Computed properties of Ta2VIr3Rh3Zn3 (Imm2)

This crystal was built from TaIrRhZn (I-4m2) by replacing 33.3% of the Ta by V in an ordered pattern.

The geometry is from r2SCAN (our DFT code, 500 eV cutoff) under symmetry constraints. Values from the hybrid HSE06 (our DFT code), PBEsol (our DFT code) and the machine-learned potential MACE-MPA-0 follow a separate relaxation.

Computing times, on virtual CPUs of a shared AMD EPYC server
Method | k-points | One run
r2SCAN (our DFT code) | 8×8×8 | 3.6 min on 1 CPU
PBEsol (our DFT code) | 8×8×8 | 1.9 min on 1 CPU
r2SCAN+D3(BJ) (our DFT code) | 8×8×8 | 2.3 min on 4 CPUs
HSE06 (our DFT code) | 8×8×8 | 2.9 min on 16 CPUs
MACE-MPA-0 | n/a | under 1 s on 1 CPU
One run is the wall time to compute the 12-atom cell from scratch, at fixed geometry with those k-points, plus any analysis of its bands, orbitals and charges, which differs between methods.

HSE06 tends to make a metal's bands too wide and its moments too large, so a GGA is often nearer to measurement. The density of states is a broadened average over interpolated bands, and can be 20% or more from the value at the Fermi level itself.

data_Ta2VIr3Rh3Zn3
_symmetry_space_group_name_H-M 'Imm2'
_symmetry_Int_Tables_number 44
_cell_length_a 4.073
_cell_length_b 12.196
_cell_length_c 6.892
_cell_angle_alpha 90
_cell_angle_beta 90
_cell_angle_gamma 90
loop_
_atom_site_label
_atom_site_fract_x
_atom_site_fract_y
_atom_site_fract_z
Zn1 0 0 0.499
Zn2 0 0.3312 0.5004
Rh1 0 0.5 0.2623
Rh2 0 0.165 0.2439
V1 0 0 0.9999
Ta1 0 0.3367 0
Ir1 0 0.1642 0.7561
Ir2 0.5 0 0.238

Property | r2SCAN | HSE06 | PBEsol | MACE-MPA-0
Formation energy (eV/atom) | −0.603 | −0.714 | −0.523 | −0.539
Volume per atom (Å³) | 14.27 | 14.20 | 14.08 | 14.57
Bulk modulus (GPa) | n/a | n/a | 257 | 245
Density of states within 0.4 eV of E_F (states/eV per atom) | 0.36 | 0.27 | 0.44 | n/a
Shear modulus (GPa) | n/a | n/a | 101 | 93
Debye temperature from elasticity (K) | n/a | n/a | 362 | 349

It has no band gap in r2SCAN. It has none in HSE06 either. VdW-DF2 in the program VASP disagrees on the volume per atom, giving 15.74 Å³.

At 0 K, r2SCAN finds no imaginary vibration at the zone centre.